Relaxed structures: Ba2SnBiO6

In Ba2SnBiO6, one Sn atom in 4 was replaced by As or Zr. All runs used one cell of 40 atoms, in which the atoms and the lattice relaxed.

Ba2SnBiO6 (Fm-3m), relaxed in r2SCAN+SOC:
{"group": "Fm-3m", "cell": {"a": 8.514}, "sites": [["Ba", "8c", 0.25, 0.25, 0.25], ["Bi", "4a", 0, 0, 0], ["O", "24e", 0, 0, 0.2577], ["Sn", "4b", 0, 0, 0.5]]}

Ba2SnBiO6 (Fm-3m), relaxed in HSE06:
{"group": "Fm-3m", "cell": {"a": 8.494}, "sites": [["Ba", "8c", 0.25, 0.25, 0.25], ["Bi", "4a", 0, 0, 0], ["O", "24e", 0, 0, 0.257], ["Sn", "4b", 0, 0, 0.5]]}

Ba2SnBiO6 (Fm-3m), relaxed in HISS:
{"group": "Fm-3m", "cell": {"a": 8.444}, "sites": [["Ba", "8c", 0.25, 0.25, 0.25], ["Bi", "4a", 0, 0, 0], ["O", "24e", 0, 0, 0.2572], ["Sn", "4b", 0, 0, 0.5]]}

As substituting for Sn in Ba2SnBiO6 (Fm-3m), 1 in 4, relaxed in r2SCAN:
{"group": "Pm-3m", "cell": {"a": 8.48}, "sites": [["As", "1b", 0.5, 0.5, 0.5], ["Ba", "8g", 0.2527, 0.2527, 0.2527], ["Bi", "1a", 0, 0, 0], ["Bi", "3c", 0, 0.5, 0.5], ["O", "6e", 0, 0, 0.2491], ["O", "6f", 0.2776, 0.5, 0.5], ["O", "12h", 0, 0.2386, 0.5], ["Sn", "3d", 0, 0, 0.5]]}

As substituting for Sn in Ba2SnBiO6 (Fm-3m), 1 in 4, relaxed in PBEsol:
{"group": "Pm-3m", "cell": {"a": 8.454}, "sites": [["As", "1b", 0.5, 0.5, 0.5], ["Ba", "8g", 0.2527, 0.2527, 0.2527], ["Bi", "1a", 0, 0, 0], ["Bi", "3c", 0, 0.5, 0.5], ["O", "6e", 0, 0, 0.2498], ["O", "6f", 0.2763, 0.5, 0.5], ["O", "12h", 0, 0.2395, 0.5], ["Sn", "3d", 0, 0, 0.5]]}

As substituting for Sn in Ba2SnBiO6 (Fm-3m), 1 in 4, relaxed in r2SCAN+SOC:
{"group": "Pm-3m", "cell": {"a": 8.482}, "sites": [["As", "1b", 0.5, 0.5, 0.5], ["Ba", "8g", 0.2528, 0.2528, 0.2528], ["Bi", "1a", 0, 0, 0], ["Bi", "3c", 0, 0.5, 0.5], ["O", "6e", 0, 0, 0.2491], ["O", "6f", 0.2777, 0.5, 0.5], ["O", "12h", 0, 0.2385, 0.5], ["Sn", "3d", 0, 0, 0.5]]}

As substituting for Sn in Ba2SnBiO6 (Fm-3m), 1 in 4, relaxed in HSE06:
{"group": "Pm-3m", "cell": {"a": 8.46}, "sites": [["As", "1b", 0.5, 0.5, 0.5], ["Ba", "8g", 0.2527, 0.2527, 0.2527], ["Bi", "1a", 0, 0, 0], ["Bi", "3c", 0, 0.5, 0.5], ["O", "6e", 0, 0, 0.2475], ["O", "6f", 0.2781, 0.5, 0.5], ["O", "12h", 0, 0.2386, 0.5], ["Sn", "3d", 0, 0, 0.5]]}

As substituting for Sn in Ba2SnBiO6 (Fm-3m), 1 in 4, relaxed in HISS:
{"group": "Pm-3m", "cell": {"a": 8.412}, "sites": [["As", "1b", 0.5, 0.5, 0.5], ["Ba", "8g", 0.2526, 0.2526, 0.2526], ["Bi", "1a", 0, 0, 0], ["Bi", "3c", 0, 0.5, 0.5], ["O", "6e", 0, 0, 0.2466], ["O", "6f", 0.2788, 0.5, 0.5], ["O", "12h", 0, 0.238, 0.5], ["Sn", "3d", 0, 0, 0.5]]}

Zr substituting for Sn in Ba2SnBiO6 (Fm-3m), 1 in 4, relaxed in r2SCAN:
{"group": "Pm-3m", "cell": {"a": 8.534}, "sites": [["Ba", "8g", 0.2483, 0.2483, 0.2483], ["Bi", "1a", 0, 0, 0], ["Bi", "3c", 0, 0.5, 0.5], ["O", "6e", 0, 0, 0.2618], ["O", "6f", 0.2562, 0.5, 0.5], ["O", "12h", 0, 0.2439, 0.5], ["Sn", "3d", 0, 0, 0.5], ["Zr", "1b", 0.5, 0.5, 0.5]]}

Zr substituting for Sn in Ba2SnBiO6 (Fm-3m), 1 in 4, relaxed in PBEsol:
{"group": "Pm-3m", "cell": {"a": 8.505}, "sites": [["Ba", "8g", 0.2485, 0.2485, 0.2485], ["Bi", "1a", 0, 0, 0], ["Bi", "3c", 0, 0.5, 0.5], ["O", "6e", 0, 0, 0.2605], ["O", "6f", 0.2568, 0.5, 0.5], ["O", "12h", 0, 0.244, 0.5], ["Sn", "3d", 0, 0, 0.5], ["Zr", "1b", 0.5, 0.5, 0.5]]}

Zr substituting for Sn in Ba2SnBiO6 (Fm-3m), 1 in 4, relaxed in r2SCAN+SOC:
{"group": "Pm-3m", "cell": {"a": 8.535}, "sites": [["Ba", "8g", 0.2483, 0.2483, 0.2483], ["Bi", "1a", 0, 0, 0], ["Bi", "3c", 0, 0.5, 0.5], ["O", "6e", 0, 0, 0.2619], ["O", "6f", 0.2563, 0.5, 0.5], ["O", "12h", 0, 0.2438, 0.5], ["Sn", "3d", 0, 0, 0.5], ["Zr", "1b", 0.5, 0.5, 0.5]]}

Zr substituting for Sn in Ba2SnBiO6 (Fm-3m), 1 in 4, relaxed in HSE06:
{"group": "Pm-3m", "cell": {"a": 8.512}, "sites": [["Ba", "8g", 0.2481, 0.2481, 0.2481], ["Bi", "1a", 0, 0, 0], ["Bi", "3c", 0, 0.5, 0.5], ["O", "6e", 0, 0, 0.2631], ["O", "6f", 0.2557, 0.5, 0.5], ["O", "12h", 0, 0.2454, 0.5], ["Sn", "3d", 0, 0, 0.5], ["Zr", "1b", 0.5, 0.5, 0.5]]}

Zr substituting for Sn in Ba2SnBiO6 (Fm-3m), 1 in 4, relaxed in HISS:
{"group": "Pm-3m", "cell": {"a": 8.466}, "sites": [["Ba", "8g", 0.2477, 0.2477, 0.2477], ["Bi", "1a", 0, 0, 0], ["Bi", "3c", 0, 0.5, 0.5], ["O", "6e", 0, 0, 0.2648], ["O", "6f", 0.2548, 0.5, 0.5], ["O", "12h", 0, 0.2462, 0.5], ["Sn", "3d", 0, 0, 0.5], ["Zr", "1b", 0.5, 0.5, 0.5]]}
